Relaxed structures: Tl2PtCl5Br

One point defect at a time was put into Tl2PtCl5Br: Br vacancy; Pt vacancy; H interstitial. The perfect cell has 36 atoms. Its lattice was held, and the atoms relaxed.

Tl2PtCl5Br (I4mm), relaxed in PBEsol:
{"group": "I4mm", "cell": {"a": 6.904, "c": 9.815}, "sites": [["Br", "2a", 0, 0, 0.4958], ["Cl", "2a", 0, 0, 0.0094], ["Cl", "8c", 0.2371, 0.2371, 0.2472], ["Pt", "2a", 0, 0, 0.2467], ["Tl", "4b", 0, 0.5, 0.4987]]}

Tl2PtCl5Br (I4mm), relaxed in r2SCAN:
{"group": "I4mm", "cell": {"a": 7.02, "c": 9.955}, "sites": [["Br", "2a", 0, 0, 0.4941], ["Cl", "2a", 0, 0, 0.0112], ["Cl", "8c", 0.2348, 0.2348, 0.2472], ["Pt", "2a", 0, 0, 0.2468], ["Tl", "4b", 0, 0.5, 0.4985]]}

A neutral Br vacancy in Tl2PtCl5Br (I4mm), 36-atom cell, spin-polarized, relaxed in HSE06:
{"group": "I4mm", "cell": {"a": 10.097, "c": 20.25}, "sites": [["Br", "2a", 0, 0, 0.2559], ["Br", "4b", 0, 0.5, 0.0072], ["Cl", "2a", 0, 0, 0.492], ["Cl", "2a", 0, 0, 0.9957], ["Cl", "4b", 0, 0.5, 0.2434], ["Cl", "8d", 0, 0.2284, 0.8669], ["Cl", "8d", 0, 0.2296, 0.3769], ["Cl", "8d", 0, 0.27, 0.6288], ["Cl", "8d", 0, 0.2704, 0.1281], ["Pt", "2a", 0, 0, 0.3774], ["Pt", "2a", 0, 0, 0.8731], ["Pt", "4b", 0, 0.5, 0.1285], ["Tl", "8c", 0.243, 0.243, 0.0007], ["Tl", "8c", 0.2446, 0.2446, 0.2535]]}

A neutral Br vacancy in Tl2PtCl5Br (I4mm), 36-atom cell, spin-polarized, relaxed in PBEsol:
{"group": "I4mm", "cell": {"a": 9.764, "c": 19.631}, "sites": [["Br", "2a", 0, 0, 0.2529], ["Br", "4b", 0, 0.5, 0.0035], ["Cl", "2a", 0, 0, 0.496], ["Cl", "2a", 0, 0, 0.9986], ["Cl", "4b", 0, 0.5, 0.2468], ["Cl", "8d", 0, 0.2353, 0.8673], ["Cl", "8d", 0, 0.2371, 0.3772], ["Cl", "8d", 0, 0.2625, 0.6287], ["Cl", "8d", 0, 0.2628, 0.1275], ["Pt", "2a", 0, 0, 0.3777], ["Pt", "2a", 0, 0, 0.8734], ["Pt", "4b", 0, 0.5, 0.1284], ["Tl", "8c", 0.2449, 0.2449, 0.0005], ["Tl", "8c", 0.2454, 0.2454, 0.2529]]}

A neutral Br vacancy in Tl2PtCl5Br (I4mm), 36-atom cell, spin-polarized, relaxed in r2SCAN:
{"group": "I4mm", "cell": {"a": 9.928, "c": 19.909}, "sites": [["Br", "2a", 0, 0, 0.2535], ["Br", "4b", 0, 0.5, 0.0044], ["Cl", "2a", 0, 0, 0.4949], ["Cl", "2a", 0, 0, 0.9985], ["Cl", "4b", 0, 0.5, 0.2459], ["Cl", "8d", 0, 0.2332, 0.8678], ["Cl", "8d", 0, 0.2348, 0.3769], ["Cl", "8d", 0, 0.2647, 0.6286], ["Cl", "8d", 0, 0.2652, 0.1277], ["Pt", "2a", 0, 0, 0.3774], ["Pt", "2a", 0, 0, 0.8736], ["Pt", "4b", 0, 0.5, 0.1284], ["Tl", "8c", 0.2442, 0.2442, 0.0003], ["Tl", "8c", 0.2456, 0.2456, 0.2528]]}

A neutral Pt vacancy in Tl2PtCl5Br (I4mm), 36-atom cell, relaxed in HSE06:
{"group": "I4mm", "cell": {"a": 10.097, "c": 20.25}, "sites": [["Br", "2a", 0, 0, 0.249], ["Br", "2a", 0, 0, 0.8547], ["Br", "4b", 0, 0.5, 0.0045], ["Cl", "2a", 0, 0, 0.0155], ["Cl", "2a", 0, 0, 0.4852], ["Cl", "4b", 0, 0.5, 0.2408], ["Cl", "8d", 0, 0.2298, 0.3701], ["Cl", "8d", 0, 0.2337, 0.857], ["Cl", "8d", 0, 0.27, 0.6263], ["Cl", "8d", 0, 0.2708, 0.1257], ["Pt", "2a", 0, 0, 0.3711], ["Pt", "4b", 0, 0.5, 0.1261], ["Tl", "8c", 0.2263, 0.2263, 0.0053], ["Tl", "8c", 0.2376, 0.2376, 0.2479]]}

A neutral Pt vacancy in Tl2PtCl5Br (I4mm), 36-atom cell, relaxed in PBEsol:
{"group": "I4mm", "cell": {"a": 9.764, "c": 19.631}, "sites": [["Br", "2a", 0, 0, 0.2474], ["Br", "2a", 0, 0, 0.8565], ["Br", "4b", 0, 0.5, 0.0005], ["Cl", "2a", 0, 0, 0.0175], ["Cl", "2a", 0, 0, 0.4906], ["Cl", "4b", 0, 0.5, 0.2438], ["Cl", "8d", 0, 0.2373, 0.3715], ["Cl", "8d", 0, 0.2427, 0.8595], ["Cl", "8d", 0, 0.2625, 0.6261], ["Cl", "8d", 0, 0.2631, 0.1244], ["Pt", "2a", 0, 0, 0.3728], ["Pt", "4b", 0, 0.5, 0.1257], ["Tl", "8c", 0.2308, 0.2308, 0.0027], ["Tl", "8c", 0.2394, 0.2394, 0.2464]]}

A neutral Pt vacancy in Tl2PtCl5Br (I4mm), 36-atom cell, relaxed in r2SCAN:
{"group": "I4mm", "cell": {"a": 9.928, "c": 19.909}, "sites": [["Br", "2a", 0, 0, 0.2487], ["Br", "2a", 0, 0, 0.8555], ["Br", "4b", 0, 0.5, 0.0016], ["Cl", "2a", 0, 0, 0.0165], ["Cl", "2a", 0, 0, 0.4901], ["Cl", "4b", 0, 0.5, 0.2431], ["Cl", "8d", 0, 0.2349, 0.3722], ["Cl", "8d", 0, 0.2402, 0.859], ["Cl", "8d", 0, 0.2648, 0.6262], ["Cl", "8d", 0, 0.2656, 0.125], ["Pt", "2a", 0, 0, 0.3733], ["Pt", "4b", 0, 0.5, 0.1259], ["Tl", "8c", 0.2303, 0.2303, 0.002], ["Tl", "8c", 0.2397, 0.2397, 0.2461]]}

A neutral H interstitial in Tl2PtCl5Br (I4mm), 36-atom cell, spin-polarized, relaxed in HSE06:
37
Lattice="7.1399 -7.1399 0 -7.1399 -7.1399 0 0 7.1399 -10.1249" pbc="T T T"
Tl -0.077 -3.7 -10.014
Tl -3.693 -0.073 -10.009
Tl 3.702 -0.159 -9.854
Tl -0.161 3.7 -9.855
Cl 0.023 -7.118 -9.843
Cl -1.603 -1.608 -7.773
Cl 5.475 -1.668 -7.57
Pt -0.025 -7.165 -7.499
Cl -1.666 -5.527 -7.51
Cl -5.524 -1.663 -7.507
Cl 1.655 -1.615 -7.538
Cl -1.62 1.65 -7.545
Cl 1.609 -5.528 -7.424
Pt 0.017 0.017 -7.446
Cl 1.646 1.652 -7.327
Br -0.099 -7.237 -5.06
Tl -0.083 -3.505 -5.032
Tl -3.509 -0.085 -5.029
Tl 3.393 -0.011 -4.945
Tl -0.012 3.398 -4.945
Cl -3.518 -3.523 -4.78
Cl 3.728 -3.413 -4.758
Br -0.127 -0.124 -4.844
Cl 1.912 -5.227 -2.793
Cl 1.899 -9.11 -2.465
Cl -5.239 -5.239 -2.542
Cl -1.969 -5.241 -2.457
Pt -3.6 -3.6 -2.451
Cl 5.18 -5.238 -2.432
Pt 3.541 -3.598 -2.44
Cl 1.902 -1.96 -2.434
Cl -1.964 -1.964 -2.337
Cl -1.979 -9.119 -2.169
H 0.905 -6.236 -1.311
Cl 0.222 -6.923 -0.421
Br 3.46 -10.816 -0.001
Br 3.339 -3.799 -0.004

A neutral H interstitial in Tl2PtCl5Br (I4mm), 36-atom cell, spin-polarized, relaxed in r2SCAN:
37
Lattice="7.0203 -7.0203 0 -7.0203 -7.0203 0 0 7.0203 -9.9546" pbc="T T T"
Tl -0.052 -3.617 -9.858
Br 3.427 -3.597 -9.908
Tl -3.619 -0.053 -9.859
Br 3.34 3.338 -9.893
Cl 0.015 -7.004 -9.732
Tl 3.642 -0.126 -9.734
Tl -0.125 3.644 -9.735
Cl -1.619 -1.618 -7.603
Pt -0.021 -7.041 -7.374
Cl -1.668 -5.393 -7.38
Cl -5.394 -1.669 -7.383
Cl 5.35 -1.67 -7.428
Cl 1.658 -1.63 -7.418
Cl -1.628 1.66 -7.415
Cl 1.625 -5.396 -7.318
Pt 0.019 0.019 -7.339
Cl 1.661 1.659 -7.256
Tl -0.061 -3.445 -4.959
Tl -3.444 -0.06 -4.96
Br -0.081 -7.104 -4.924
Tl 3.37 -0.013 -4.878
Tl -0.012 3.368 -4.878
Cl -3.477 -3.473 -4.76
Cl 3.586 -3.433 -4.734
Br -0.092 -0.094 -4.732
Cl 1.824 -5.198 -2.64
Cl -5.183 -5.184 -2.48
Cl 1.835 -8.917 -2.421
Cl -1.896 -5.183 -2.427
Cl 5.119 -5.197 -2.387
Pt -3.535 -3.535 -2.415
Pt 3.472 -3.549 -2.391
Cl 1.822 -1.902 -2.384
Cl -1.89 -1.889 -2.327
Cl -1.916 -8.936 -2.221
H 0.847 -6.171 -1.184
Cl 0.121 -6.895 -0.336
